LiS8 (Cm)

This crystal was modelled from LiO8 (Cm) by replacing O by S.

We optimised the atoms and lattice with plane-wave r2SCAN in VASP, keeping the symmetry. For comparison we relaxed it with PBEsol (VASP).

Computing times, on virtual CPUs of a shared Intel Xeon server
Method | k-points | One run
r2SCAN (VASP) | 6×6×6 | 4.8 min on 2 CPUs
PBEsol (VASP) | 6×6×6 | 3.1 min on 1 CPU
rMS-RPBEl (VASP) | 6×6×6 | 3.2 min on 4 CPUs
HSE06 (VASP) | 6×6×6 | 14 min on 16 CPUs
One run is the wall time to compute the 9-atom cell from scratch, at fixed geometry with those k-points, plus any analysis of its bands, orbitals and charges, which differs between methods. HSE06 (VASP) takes its exact exchange from every second k-point along each axis.

A machine-learned potential finds that this structure, once disturbed, distorts and gains at least 8 meV per atom. The formation energy's elemental references include the S8 molecule. The density of states is a broadened average over interpolated bands, and can be 20% or more from the value at the Fermi level itself. A review of the runs doubts the density of states from r2SCAN (VASP), rMS-RPBEl (VASP) and HSE06 (VASP), as the average over energy may be far from the value at the Fermi level itself, and can even change the other way.

The crystal is monoclinic (Cm). Its primitive cell in fractional coordinates:
a, b, c = 6.469, 6.469, 6.203 Å; α, β, γ = 118.91°, 118.91°, 74.13°
Li 0.0003 0.0003 0.0048
S 0.0585 0.0585 0.462
S 0.3511 0.3511 0.407
S 0.465 0.465 0.2595
S 0.8952 0.8952 0.5156
S 0.8821 0.4259 0.0263
S 0.4259 0.8821 0.0263
S 0.0359 0.5319 0.9058
S 0.5319 0.0359 0.9058

Property | r2SCAN | PBEsol
Formation energy (eV/atom) | −0.140 | −0.137
Volume per atom (Å³) | 22.07 | 20.70
Density of states at E_F (states/eV per atom) | 0.18 | 0.19

It has no band gap in r2SCAN, and the states at the Fermi level are mainly S p. It has none in HSE06 either. Local-orbital PBEsol in the program SIESTA disagrees on the formation energy, giving −0.308 eV/atom. The machine-learned potential MACE-MPA-0 has no result, as it relaxes the crystal to another structure.